Tetragonal Ti3WAl2 from first principles

The starting structure is a calculated one from the Alexandria database (agm003435878).

How was it computed?
Structure relaxed by r2SCAN in our DFT code. Relaxed separately: the hybrid HSE06 (our DFT code).

Computing times, on virtual CPUs of a shared AMD EPYC server
Method | k-points | One run
r2SCAN (our DFT code) | 12×12×4 | 36 s on 1 CPU
r2SCAN+SOC (our DFT code) | 12×12×4 | 90 s on 1 CPU
HSE06 (our DFT code) | 10×10×3 | 90 s on 2 CPUs
HISS (our DFT code) | 10×10×3 | 1.8 min on 2 CPUs
One run is the wall time to compute the 6-atom cell from scratch, at fixed geometry with those k-points, plus any analysis of its bands, orbitals and charges, which differs between methods.

The plasma energy is the unscreened one, from the bands' slopes on the Fermi surface, which was sampled on a fine grid of its own, and not on the k-mesh. It is not the plasmon's energy, which is shifted by transitions between bands. Among metals that have been measured, Drude fits to optical data mostly come within 10% of such values for simple and noble metals. They are up to about 40% lower for transition metals and their compounds, and lower still for strongly correlated ones. The mean over directions is a root mean square, and can be far from the value in any one direction: here the values in the basal plane and along c differ by a factor of up to 2.1. Spin-orbit coupling can matter with W: in tests on metals with 5d elements, it lowered the plasma energy by 5% typically and 17% at most. The product ρλ of resistivity and mean free path follows from the Fermi surface alone, which was sampled on a fine grid of its own, and not on the k-mesh. It assumes one mean free path λ for all electrons, and gives neither ρ nor λ by itself. The smaller it is, the less resistivity a thin film's or wire's surfaces add. As a guide to real films it is rough: among metals that have been measured, fits to resistivity against thickness match it for some, and are larger for most, at times tenfold. The mean over directions is a harmonic one, and can be far from the value in any one direction: here the values in the basal plane and along c differ by a factor of up to 2.9. Spin-orbit coupling can matter with W: in tests on W and Pt, it raised ρλ by 10 to 25%. HSE06 tends to make a metal's bands too wide and its moments too large, so a GGA is often nearer to measurement.

What does the calculation predict?
Method | Formation energy (eV/atom) | Volume per atom (Å³) | Drude plasma energy (mean over directions), in eV | Resistivity times mean free path, ρλ (mean over directions), in 10⁻¹⁶ Ω m²
r2SCAN | −0.333 | 16.10 | 2.80 | 18.9
HSE06 | −0.333 | 16.01 | n/a | n/a

It has no band gap in r2SCAN, and the states at the Fermi level are mainly Ti d. It has none in HSE06 or HISS either.

What is known of its stability?
At 0 K, PBEsol in our DFT code finds an imaginary vibration in a supercell of 192 atoms, which may only come from too few k-points, though PBEsol in the program VASP finds no imaginary vibration at the zone centre.

Where are the atoms?
data_Ti3WAl2
_symmetry_space_group_name_H-M 'P4/mmm'
_symmetry_Int_Tables_number 123
_cell_length_a 3.235
_cell_length_b 3.235
_cell_length_c 9.232
_cell_angle_alpha 90
_cell_angle_beta 90
_cell_angle_gamma 90
loop_
_atom_site_label
_atom_site_fract_x
_atom_site_fract_y
_atom_site_fract_z
Al1 0.5 0.5 0.1746
Ti1 0 0 0
Ti2 0 0 0.3427
W1 0.5 0.5 0.5